Trigonal MgZn4S4Te from first principles

The starting structure is that of ZnS (R3m), with 1/5 of the Zn replaced by Mg and 1/5 of the S replaced by Te in one ordered arrangement.

The geometry is from r2SCAN (our DFT code, 500 eV cutoff) under symmetry constraints. Values from the hybrid HSE06 (our DFT code) and PBEsol (our DFT code) follow a separate relaxation.

Computing times, on virtual CPUs of a shared AMD EPYC server
Method | k-points | One run
r2SCAN (our DFT code) | 7×7×7 | 2.4 min on 1 CPU
PBEsol (our DFT code) | 7×7×7 | 77 s on 1 CPU
mBJ (VASP) | 7×7×7 | not given
B1WC (VASP) | 4×4×4 | not given
HSE06 (our DFT code) | 4×4×4 | 2 min on 2 CPUs
One run is the wall time to compute the 10-atom cell from scratch, at fixed geometry with those k-points, plus any analysis of its bands, orbitals and charges, which differs between methods. Semilocal runs correct the energies, forces and stresses of HSE06 (our DFT code) for a coarse k-mesh, and a single run's time leaves them out.

Spin-orbit coupling is left out of the properties listed below, though the crystal holds Te. The formation energy's elemental references include the S8 molecule. The HSE06 k-mesh is coarse, which can put its gap about 0.05 eV off.

Band gap (eV): r2SCAN gives 0.86, HSE06 gives 1.29, PBEsol gives 0.31
Formation energy (eV/atom): r2SCAN gives −0.990, HSE06 gives −0.974, PBEsol gives −0.812
Volume per atom (Å³): r2SCAN gives 21.90, HSE06 gives 22.21, PBEsol gives 21.51
Harmonic-mean electron mass (m_e): r2SCAN gives 0.193, HSE06 gives 0.197, PBEsol gives 0.150

In r2SCAN the gap is direct; the valence edge is mainly Te p; the conduction edge is mainly Zn s and S s. mBJ in the program VASP disagrees on the band gap, giving 1.65 eV. TM in the program VASP has no result, as its relaxation didn't settle in 14 steps.

At 0 K, r2SCAN finds no imaginary vibration at the zone centre.

data_MgZn4S4Te
_symmetry_space_group_name_H-M 'R3m'
_symmetry_Int_Tables_number 160
_cell_length_a 3.956
_cell_length_b 3.956
_cell_length_c 48.458
_cell_angle_alpha 90
_cell_angle_beta 90
_cell_angle_gamma 120
loop_
_atom_site_label
_atom_site_fract_x
_atom_site_fract_y
_atom_site_fract_z
Mg1 0 0 0.9974
S1 0 0 0.6808
S2 0 0 0.4873
S3 0 0 0.217
S4 0 0 0.9467
Zn1 0 0 0.7285
Zn2 0 0 0.1395
Zn3 0 0 0.5357
Zn4 0 0 0.2653
Te1 0 0 0.0851